Relaxed structures: Sr3NBi

In Sr3NBi, every Bi atom was replaced by As or Sb. Each began in the structure of Sr3NBi, and the atoms and the lattice relaxed within its symmetry.

Sr3NBi (Pm-3m), relaxed in PBEsol (VASP):
{"group": "Pm-3m", "cell": {"a": 5.18}, "sites": [["Bi", "1a", 0, 0, 0], ["N", "1b", 0.5, 0.5, 0.5], ["Sr", "3c", 0, 0.5, 0.5]]}

Sr3NBi (Pm-3m), relaxed in LDA (GPAW):
{"group": "Pm-3m", "cell": {"a": 5.118}, "sites": [["Bi", "1a", 0, 0, 0], ["N", "1b", 0.5, 0.5, 0.5], ["Sr", "3c", 0, 0.5, 0.5]]}

Sr3NAs (Pm-3m), unstable to distortion according to a learned potential, relaxed in PBEsol (VASP):
{"group": "Pm-3m", "cell": {"a": 5.053}, "sites": [["As", "1a", 0, 0, 0], ["N", "1b", 0.5, 0.5, 0.5], ["Sr", "3c", 0, 0.5, 0.5]]}

Sr3NAs (Pm-3m), unstable to distortion according to a learned potential, relaxed in LDA (GPAW):
{"group": "Pm-3m", "cell": {"a": 4.995}, "sites": [["As", "1a", 0, 0, 0], ["N", "1b", 0.5, 0.5, 0.5], ["Sr", "3c", 0, 0.5, 0.5]]}

Sr3NAs (Pm-3m), unstable to distortion according to a learned potential, relaxed in WC (SIESTA):
{"group": "Pm-3m", "cell": {"a": 5.053}, "sites": [["As", "1a", 0, 0, 0], ["N", "1b", 0.5, 0.5, 0.5], ["Sr", "3c", 0, 0.5, 0.5]]}

Sr3NSb (Pm-3m), relaxed in PBEsol (VASP):
{"group": "Pm-3m", "cell": {"a": 5.143}, "sites": [["N", "1b", 0.5, 0.5, 0.5], ["Sb", "1a", 0, 0, 0], ["Sr", "3c", 0, 0.5, 0.5]]}

Sr3NSb (Pm-3m), relaxed in LDA (GPAW):
{"group": "Pm-3m", "cell": {"a": 5.082}, "sites": [["N", "1b", 0.5, 0.5, 0.5], ["Sb", "1a", 0, 0, 0], ["Sr", "3c", 0, 0.5, 0.5]]}

Sr3NSb (Pm-3m), relaxed in WC (SIESTA):
{"group": "Pm-3m", "cell": {"a": 5.141}, "sites": [["N", "1b", 0.5, 0.5, 0.5], ["Sb", "1a", 0, 0, 0], ["Sr", "3c", 0, 0.5, 0.5]]}

Sr3NSb (Pm-3m), held on the lattice of Sr3NBi, relaxed in PBEsol (VASP):
{"group": "Pm-3m", "cell": {"a": 5.18}, "sites": [["N", "1b", 0.5, 0.5, 0.5], ["Sb", "1a", 0, 0, 0], ["Sr", "3c", 0, 0.5, 0.5]]}

Sr3NSb (Pm-3m), held on the lattice of Sr3NBi, relaxed in LDA (GPAW):
{"group": "Pm-3m", "cell": {"a": 5.118}, "sites": [["N", "1b", 0.5, 0.5, 0.5], ["Sb", "1a", 0, 0, 0], ["Sr", "3c", 0, 0.5, 0.5]]}

Sr3NSb (Pm-3m), held on the lattice of Sr3NBi, relaxed in WC (SIESTA):
{"group": "Pm-3m", "cell": {"a": 5.179}, "sites": [["N", "1b", 0.5, 0.5, 0.5], ["Sb", "1a", 0, 0, 0], ["Sr", "3c", 0, 0.5, 0.5]]}
